Ti5Se8Te2 (C2/m)

Ti5Se8Te2 was built from Hf5Se8Te2 (C2/m; itself made from HfSe2 by substitution) by replacing Hf by Ti.

rev-vdW-DF2: plane-wave DFT (VASP), gave the structure
r2SCAN+rVV10: meta-GGA DFT (VASP), at the rev-vdW-DF2 geometry

Computing times, on virtual CPUs of a shared Intel Xeon server
Method | k-points | One run
rev-vdW-DF2 (VASP) | 8×4×8 | 3.4 min on 12 CPUs
r2SCAN+rVV10 (VASP) | 8×4×8 | 5.7 min on 12 CPUs
HSE06 (VASP) | 5×2×5 | 55 min on 16 CPUs
One run is the wall time to compute the 15-atom cell from scratch, at fixed geometry with those k-points, plus any analysis of its bands, orbitals and charges, which differs between methods.

The density of states is a broadened average over interpolated bands, and can be 20% or more from the value at the Fermi level itself.

Method | Formation energy (eV/atom) | Volume per atom (Å³) | Density of states within 0.4 eV of E_F (states/eV per atom)
rev-vdW-DF2 | −1.067 | 22.53 | 0.42
r2SCAN+rVV10 | n/a | n/a | 0.34

It has no band gap in rev-vdW-DF2, and the states at the Fermi level are mainly Ti d.

Monoclinic, C2/m (No. 12), with a = 22.308 Å, b = 3.555 Å, c = 8.707 Å, β = 101.8°
Se 4i (0.5146, 0, 0.215), 4i (0.0827, 0, 0.586), 4i (0.1137, 0, 0.019), 4i (0.3197, 0, 0.611)
Te 4i (0.2898, 0, 0.200)
Ti 4i (0.0968, 0, 0.304), 4i (0.6935, 0, 0.109), 2d (0, 1/2, 1/2)